Relaxed structures: Si2COS

Films of Si2COS with (010) faces were cut to different thicknesses. Each has the bulk's composition, and bare surfaces. Indices refer to the conventional cell of the ordered crystal (Cc). The in-plane lattice was held at the bulk's, and all atoms relaxed.

The (010) surface of Si2COS (Cc), 6.2 Å film, relaxed in PBEsol (VASP):
20
Lattice="5.4514 0.0007 0 -0.5009 9.3049 0 0 0 17.7255" pbc="T T F"
S 2.336 2.327 6.195
S 4.811 6.979 6.195
O 3.824 0.001 7.599
O 0.848 4.653 7.6
Si 3.49 1.575 7.851
Si 1.181 3.078 7.851
Si 0.514 6.227 7.851
Si 3.657 7.731 7.851
C 5.062 2.327 8.525
C 2.085 6.979 8.525
C 2.336 2.326 9.201
C 4.811 6.98 9.201
Si 0.765 1.575 9.874
Si 3.907 3.079 9.874
Si 3.24 6.227 9.874
Si 0.931 7.731 9.874
O 1.098 0 10.127
O 3.574 4.653 10.126
S 5.061 2.327 11.53
S 2.085 6.978 11.53

The (010) surface of Si2COS (Cc), 9.3 Å film, relaxed in PBEsol (VASP):
30
Lattice="5.4514 0.0007 0 -0.5009 9.3049 0 0 0 20.8112" pbc="T T F"
S 1.94 1.983 6.073
C 1.58 7.51 6.636
Si 3.022 8.032 7.342
O 4.112 0.213 7.542
O 1.387 4.656 7.467
Si 3.422 1.738 7.571
Si 1.044 3.053 7.714
Si 1.234 6.228 7.753
C 4.74 2.883 7.994
S 4.509 6.611 8.342
C 2.246 2.381 9.076
Si 3.9 3.154 9.519
S 1.751 6.156 10.018
O 1.168 9.114 10.315
Si 1.444 1.428 10.407
Si 3.919 6.081 10.404
O 4.144 4.462 10.496
S 4.727 1.504 10.794
Si 0.923 7.806 11.292
C 4.721 7.034 11.735
S 2.034 1.958 12.469
C 1.764 7.535 12.818
Si 4.21 1.576 13.058
Si 3.519 7.706 13.097
Si 0.446 6.39 13.24
O 4.363 0.003 13.344
O 1.136 4.865 13.269
Si 0.547 3.379 13.469
C 4.556 2.858 14.175
S 4.415 6.636 14.738

The (010) surface of Si2COS (Cc), 12.3 Å film, relaxed in PBEsol (VASP):
40
Lattice="5.4514 0.0007 0 -0.5009 9.3049 0 0 0 23.8968" pbc="T T F"
S 2.122 2.008 6.228
C 1.374 7.608 6.699
Si 2.892 8.012 7.322
O 1.374 4.667 7.463
O 4.094 0.113 7.703
Si 1.036 6.239 7.71
Si 3.544 1.687 7.779
Si 1.18 3.061 7.841
S 4.216 6.319 7.962
C 4.909 2.773 8.219
C 2.385 2.413 9.23
Si 3.995 3.258 9.642
S 1.483 6.133 9.955
Si 3.676 6.259 10.106
O 4.038 4.683 10.445
O 1.199 9.158 10.436
Si 1.629 1.464 10.584
S 4.996 1.902 11.202
C 4.32 7.514 11.165
Si 0.654 7.784 11.221
S 2.27 1.902 12.695
C 1.594 7.513 12.732
Si 3.38 7.784 12.676
Si 4.355 1.465 13.313
O 1.313 4.683 13.452
O 3.925 9.158 13.461
Si 0.95 6.259 13.79
S 4.208 6.134 13.942
Si 1.269 3.258 14.255
C 5.111 2.414 14.667
C 2.183 2.773 15.678
S 1.491 6.318 15.935
Si 0.818 1.687 16.118
Si 3.906 3.062 16.056
O 1.368 0.113 16.194
Si 3.761 6.239 16.187
O 4.1 4.667 16.433
Si 0.166 8.012 16.575
C 4.099 7.608 17.198
S 4.848 2.008 17.669
